Crystal record: CaPb3Ge2O8 (C2)

CaPb3Ge2O8 was built from Ca2GeO4 (Fddd) by replacing 75% of the Ca by Pb in an ordered pattern.

Method
PBEsol: plane-wave DFT, gave the structure
HSE06: hybrid DFT, relaxed for itself
SevenNet-0: machine-learned potential, relaxed for itself

Computing times, on virtual CPUs of a shared AMD EPYC server
Method | k-points | One run
PBEsol | 5×5×5 | 79 s on 1 CPU
r2SCAN | 5×5×5 | 71 s on 1 CPU
PBEsol0 | 3×3×3 | 90 s on 1 CPU
HSE06 | 3×3×3 | 1.8 min on 1 CPU
SevenNet-0 | n/a | under 1 s on 1 CPU
One run is the wall time to compute the 14-atom cell from scratch, at fixed geometry with those k-points, plus any analysis of its bands, orbitals and charges, which differs between methods. Semilocal runs correct the energies, forces and stresses of PBEsol0 and HSE06 for a coarse k-mesh, and a single run's time leaves them out.

An atom moved by 0.9 Å as the cell relaxed, so its bonds may not be those that it was built with. Spin-orbit coupling is left out of the properties listed below, though the crystal holds Pb. The HSE06 k-mesh is coarse, which can put its gap about 0.05 eV off.

Structure
The crystal is monoclinic (C2). Its primitive cell in POSCAR format:
CaPb3Ge2O8
1.0
-0.3282 4.8756 6.3221
3.1052 0 6.1558
3.4334 4.8756 -0.1662
O Pb Ca Ge
8 3 1 2
Direct
0.2079 0.8844 0.4912
0.9752 0.3689 0.8161
0.7367 0.4637 0.4286
0.464 0.8806 0.8717
0.4286 0.371 0.7367
0.8717 0.7838 0.464
0.4912 0.4165 0.2079
0.8161 0.8398 0.9752
0.0993 0.4007 0.0993
0.1553 0.8446 0.1553
0.4612 0.0388 0.4612
0.7918 0.2082 0.7918
0.7826 0.7174 0.7826
0.4684 0.5316 0.4684

Properties
Property | PBEsol | HSE06 | SevenNet-0
Band gap (eV) | 2.88 | 4.02 | n/a
Formation energy (eV/atom) | −1.712 | −1.666 | −1.715
Volume per atom (Å³) | 15.08 | 15.51 | 16.15
Harmonic-mean electron mass (m_e) | 1.264 | 1.208 | n/a

In PBEsol the gap is nearly direct; the valence edge is mainly O p and Pb s.

Stability
At 0 K, PBEsol finds it unstable, with imaginary vibration at the zone centre (down to 48i cm⁻¹).